LaRh4Sn6 (I-42m)

The starting structure is a calculated one from the Open Quantum Materials Database.

The geometry is from r2SCAN (our DFT code, 500 eV cutoff) under symmetry constraints. Single-point runs followed with the hybrid HSE06 (our DFT code). Values from PBEsol (our DFT code) and the machine-learned potential PET-OMat-S follow a separate relaxation.

Computing times, on virtual CPUs of a shared AMD EPYC server
Method | k-points | One run
r2SCAN (our DFT code) | 6×6×6 | 2.6 min on 1 CPU
r2SCAN (GPAW) | 6×6×6 | not given
PBEsol (our DFT code) | 6×6×6 | 77 s on 1 CPU
mBEEF (VASP) | 6×6×6 | not given
r2SCAN+SOC (our DFT code) | 6×6×6 | 3.4 min on 2 CPUs
HSE06 (our DFT code) | 6×6×6 | 2.2 min on 12 CPUs
HSEsol (our DFT code) | 6×6×6 | 2.2 min on 12 CPUs
PET-OMat-S | n/a | under 1 s on 1 CPU
One run is the wall time to compute the 11-atom cell from scratch, at fixed geometry with those k-points, plus any analysis of its bands, orbitals and charges, which differs between methods.

HSE06 tends to make a metal's bands too wide and its moments too large, so a GGA is often nearer to measurement. The density of states is a broadened average over interpolated bands, and can be 20% or more from the value at the Fermi level itself.

The crystal is tetragonal (I-42m). Its primitive cell in extended XYZ format, in Å:
11
Lattice="-3.5079 3.5079 4.8231 3.5079 -3.5079 4.8231 3.5079 3.5079 -4.8231" pbc="T T T"
Rh 1.271 1.271 4.028
Rh 1.271 -1.271 5.618
Rh 2.237 2.237 -0.795
Rh -1.271 1.271 5.618
Sn 0 3.508 0
Sn 3.508 0 0
Sn 1.2 1.2 6.726
Sn 1.2 -1.2 2.92
Sn 2.308 2.308 1.903
Sn -1.2 1.2 2.92
La 0 0 0

Formation energy (eV/atom): r2SCAN gives −0.633, PBEsol gives −0.641, PET-OMat-S gives −0.595
Volume per atom (Å³): r2SCAN gives 21.58, PBEsol gives 21.14, PET-OMat-S gives 22.03
Bulk modulus (GPa): PBEsol gives 120, PET-OMat-S gives 105
Density of states within 0.4 eV of E_F (states/eV per atom): r2SCAN gives 0.40, HSE06 gives 0.32, PBEsol gives 0.46
Shear modulus (GPa): PBEsol gives 55, PET-OMat-S gives 47
Debye temperature from elasticity (K): PBEsol gives 296, PET-OMat-S gives 277

It has no band gap in r2SCAN. It has none in HSE06 or HSEsol either.

At 0 K, PBEsol finds no imaginary vibration at the zone centre.